Hexagonal K10N3Cl from first principles

This crystal was derived from Li10N3Cl (P-6m2; itself made from Li10N3Br by substitution) by replacing Li by Ag, then replacing Ag by K.

VASP relaxed the cell in PBEsol, with PBE PAW potentials (N, Cl, K_sv), a 520 eV cutoff, Gaussian smearing of 0.1 eV. A copy was also relaxed with the machine-learned potential MACE-MPA-0.

Computing times, on virtual CPUs of a shared server
Method | k-points | One run
PBEsol (VASP) | 4×4×7 | 3.7 min on 4 CPUs
MACE-MPA-0 | n/a | under 1 s on 1 CPU
One run is the wall time to compute the 14-atom cell from scratch, at fixed geometry with those k-points, plus any analysis of its bands, orbitals and charges, which differs between methods.

A machine-learned potential finds that this structure, once disturbed, distorts and gains at least 43 meV per atom. The density of states is a broadened average over interpolated bands, and can be 20% or more from the value at the Fermi level itself. The orbitals' densities at the program's own Fermi level add up to more than the PBEsol density of states. Two such values in three are over 10% too low, and some by half.

Formation energy (eV/atom): PBEsol gives 0.164, MACE-MPA-0 gives 0.160
Volume per atom (Å³): PBEsol gives 35.52, MACE-MPA-0 gives 38.80
Density of states within 0.4 eV of E_F (states/eV per atom): PBEsol gives 0.50

It has no band gap in PBEsol, and the states at the Fermi level are mainly N p.

At 0 K, MACE-MPA-0 finds it unstable, with imaginary vibration at the zone centre (down to 88i cm⁻¹). In PBEsol it is unstable against its elements.

The crystal is hexagonal (P-6m2). Its primitive cell in extended XYZ format, in Å:
14
Lattice="10.3176 0 0 -5.1588 8.9353 0 0 0 5.3947" pbc="T T T"
K 5.159 5.072 0
K 3.346 1.932 0
K 6.972 1.932 0
K 0 2.798 0
K 2.434 4.551 2.697
K -2.434 4.551 2.697
K 0 8.768 2.697
K 0 5.957 0
K -2.735 7.536 0
K 2.735 7.536 0
N 2.42 4.56 0
N 0 8.751 0
N -2.42 4.56 0
Cl 0 0 2.697